Triclinic MgZn4Te2Se3 from first principles

This crystal was built from MgZn4O5 (I-4; itself made from ZnO by substitution) by replacing O by Se, then replacing 40% of the Se by Te in an ordered pattern.

We optimised the atoms and lattice with plane-wave r2SCAN in our DFT code. We then ran the hybrid HSE06 (our DFT code) on the result. For comparison we relaxed it with PBEsol (our DFT code).

Computing times, on virtual CPUs of a shared AMD EPYC server
Method | k-points | One run
r2SCAN (our DFT code) | 5×5×5 | 2.4 min on 2 CPUs
PBEsol (our DFT code) | 5×5×5 | 2.8 min on 1 CPU
GLLB-SC (GPAW) | 5×5×5 | not given
HSE06 (our DFT code) | 3×3×3 | 76 s on 2 CPUs
One run is the wall time to compute the 10-atom cell from scratch, at fixed geometry with those k-points, plus any analysis of its bands, orbitals and charges, which differs between methods.

Spin-orbit coupling is left out of the properties listed below, though the crystal holds Te.

Triclinic, P1 (No. 1), with a = 5.912 Å, b = 7.216 Å, c = 7.232 Å, α = 80.5°, β = 65.9°, γ = 66.1°
Se (0.032, 0.104, 0.309), (0.865, 0.687, 0.108), (0.253, 0.503, 0.492)
Te (0.448, 0.898, 0.686), (0.653, 0.312, 0.900)
Mg (0.496, 0.985, 0.024)
Zn (0.704, 0.405, 0.214), (0.102, 0.214, 0.580), (0.921, 0.794, 0.391), (0.275, 0.598, 0.796)

Mg has 2 Se at 2.56 to 2.57 and 2 Te at 2.76 to 2.77 Å.

At 0 K, r2SCAN finds no imaginary vibration at the zone centre. Its r2SCAN energy of mixing from MgZn4Se5 and MgZn4Te5 in the I-4 structure is +20 meV/atom.

Band gap (eV): r2SCAN gives 1.95, HSE06 gives 2.39, PBEsol gives 1.34
Formation energy (eV/atom): r2SCAN gives −0.820, PBEsol gives −0.636
Volume per atom (Å³): r2SCAN gives 25.75, PBEsol gives 25.29
Mean static permittivity: r2SCAN gives 9.5, PBEsol gives 10.3
Harmonic-mean electron mass (m_e): r2SCAN gives 0.138
Harmonic-mean hole mass (m_e): r2SCAN gives 0.36

In r2SCAN the gap is direct; the valence edge is mainly Te p and Se p.